Relaxed structures: Cr5Se4

In Cr5Se4, every Cr atom was replaced by V, Zr or Nb. Each began in the structure of Cr5Se4, and the atoms and the lattice relaxed within its symmetry.

V5Se4 (I4/m), relaxed in r2SCAN (VASP):
{"group": "I4/m", "cell": {"a": 9.273, "c": 3.341}, "sites": [["Se", "8h", 0.0647, 0.277, 0], ["V", "2a", 0, 0, 0], ["V", "8h", 0.1169, 0.8085, 0.5]]}

Zr5Se4 (I4/m), relaxed in PBEsol (Quantum ESPRESSO):
{"group": "I4/m", "cell": {"a": 10.333, "c": 3.609}, "sites": [["Se", "8h", 0.0545, 0.272, 0], ["Zr", "2a", 0, 0, 0], ["Zr", "8h", 0.1317, 0.804, 0.5]]}

V5Se4 (I4/m), held on the lattice of Cr5Se4, relaxed in r2SCAN (VASP):
{"group": "I4/m", "cell": {"a": 8.917, "c": 3.64}, "sites": [["Se", "8h", 0.0655, 0.2782, 0], ["V", "2a", 0, 0, 0], ["V", "8h", 0.107, 0.8249, 0.5]]}

V5Se4 (I4/m), held on the lattice of Cr5Se4, relaxed in PBEsol (Quantum ESPRESSO):
{"group": "I4/m", "cell": {"a": 8.646, "c": 3.599}, "sites": [["Se", "8h", 0.0568, 0.2829, 0], ["V", "2a", 0, 0, 0], ["V", "8h", 0.1179, 0.8205, 0.5]]}
